Relaxed structures: Sn3Si5Ge8

In Sn3Si5Ge8, every Sn atom was replaced by Zr, Ta or Pb. Each began in the structure of Sn3Si5Ge8, and the atoms and the lattice relaxed within its symmetry.

Sn3Si5Ge8 (Pmm2), relaxed in PW91 (SIESTA):
{"group": "Pmm2", "cell": {"a": 4.141, "b": 8.291, "c": 11.783}, "sites": [["Ge", "1a", 0, 0, 0.1449], ["Ge", "1a", 0, 0, 0.6238], ["Ge", "1b", 0, 0.5, 0.1232], ["Ge", "1b", 0, 0.5, 0.6202], ["Ge", "2h", 0.5, 0.2368, 0.3888], ["Ge", "2h", 0.5, 0.247, 0.8546], ["Si", "1c", 0.5, 0, 0.2631], ["Si", "1c", 0.5, 0, 0.7388], ["Si", "1d", 0.5, 0.5, 0.7396], ["Si", "2g", 0, 0.2455, 0.5051], ["Sn", "1d", 0.5, 0.5, 0.2595], ["Sn", "2g", 0, 0.2425, 0.995]]}

Zr3Si5Ge8 (Pmm2), unstable to distortion according to a learned potential, relaxed in PW91 (SIESTA):
{"group": "Pmm2", "cell": {"a": 3.92, "b": 7.925, "c": 12.538}, "sites": [["Ge", "1a", 0, 0, 0.1797], ["Ge", "1a", 0, 0, 0.6153], ["Ge", "1b", 0, 0.5, 0.0845], ["Ge", "1b", 0, 0.5, 0.626], ["Ge", "2h", 0.5, 0.2417, 0.8491], ["Ge", "2h", 0.5, 0.2721, 0.3924], ["Si", "1c", 0.5, 0, 0.2945], ["Si", "1c", 0.5, 0, 0.731], ["Si", "1d", 0.5, 0.5, 0.7436], ["Si", "2g", 0, 0.2545, 0.5077], ["Zr", "1d", 0.5, 0.5, 0.2272], ["Zr", "2g", 0, 0.1982, 0.9999]]}

Ta3Si5Ge8 (Pmm2), unstable to distortion according to a learned potential, relaxed in PW91 (SIESTA):
{"group": "Pmm2", "cell": {"a": 3.934, "b": 7.751, "c": 11.993}, "sites": [["Ge", "1a", 0, 0, 0.1826], ["Ge", "1a", 0, 0, 0.6109], ["Ge", "1b", 0, 0.5, 0.0738], ["Ge", "1b", 0, 0.5, 0.6355], ["Ge", "2h", 0.5, 0.2368, 0.864], ["Ge", "2h", 0.5, 0.2889, 0.3836], ["Si", "1c", 0.5, 0, 0.2968], ["Si", "1c", 0.5, 0, 0.7319], ["Si", "1d", 0.5, 0.5, 0.7547], ["Si", "2g", 0, 0.2635, 0.5037], ["Ta", "1d", 0.5, 0.5, 0.2116], ["Ta", "2g", 0, 0.1814, 0.9998]]}

Pb3Si5Ge8 (Pmm2), relaxed in PW91 (SIESTA):
{"group": "Pmm2", "cell": {"a": 4.156, "b": 8.395, "c": 12.096}, "sites": [["Ge", "1a", 0, 0, 0.1543], ["Ge", "1a", 0, 0, 0.6221], ["Ge", "1b", 0, 0.5, 0.1201], ["Ge", "1b", 0, 0.5, 0.618], ["Ge", "2h", 0.5, 0.2325, 0.3941], ["Ge", "2h", 0.5, 0.246, 0.8459], ["Pb", "1d", 0.5, 0.5, 0.2641], ["Pb", "2g", 0, 0.2373, 0.994], ["Si", "1c", 0.5, 0, 0.2696], ["Si", "1c", 0.5, 0, 0.7339], ["Si", "1d", 0.5, 0.5, 0.7356], ["Si", "2g", 0, 0.2445, 0.5071]]}

Pb3Si5Ge8 (Pmm2), held on the lattice of Sn3Si5Ge8, relaxed in PBE (GPAW):
{"group": "Pmm2", "cell": {"a": 4.117, "b": 8.239, "c": 11.689}, "sites": [["Ge", "1a", 0, 0, 0.1537], ["Ge", "1a", 0, 0, 0.6228], ["Ge", "1b", 0, 0.5, 0.1208], ["Ge", "1b", 0, 0.5, 0.6188], ["Ge", "2h", 0.5, 0.2332, 0.394], ["Ge", "2h", 0.5, 0.2461, 0.8469], ["Pb", "1d", 0.5, 0.5, 0.263], ["Pb", "2g", 0, 0.2375, 0.9933], ["Si", "1c", 0.5, 0, 0.2685], ["Si", "1c", 0.5, 0, 0.734], ["Si", "1d", 0.5, 0.5, 0.7361], ["Si", "2g", 0, 0.2449, 0.5069]]}

Pb3Si5Ge8 (Pmm2), held on the lattice of Sn3Si5Ge8, relaxed in PW91 (SIESTA):
{"group": "Pmm2", "cell": {"a": 4.142, "b": 8.301, "c": 11.768}, "sites": [["Ge", "1a", 0, 0, 0.1545], ["Ge", "1a", 0, 0, 0.6226], ["Ge", "1b", 0, 0.5, 0.1205], ["Ge", "1b", 0, 0.5, 0.6184], ["Ge", "2h", 0.5, 0.233, 0.3943], ["Ge", "2h", 0.5, 0.246, 0.8463], ["Pb", "1d", 0.5, 0.5, 0.2633], ["Pb", "2g", 0, 0.2368, 0.9934], ["Si", "1c", 0.5, 0, 0.269], ["Si", "1c", 0.5, 0, 0.7337], ["Si", "1d", 0.5, 0.5, 0.7359], ["Si", "2g", 0, 0.2449, 0.507]]}
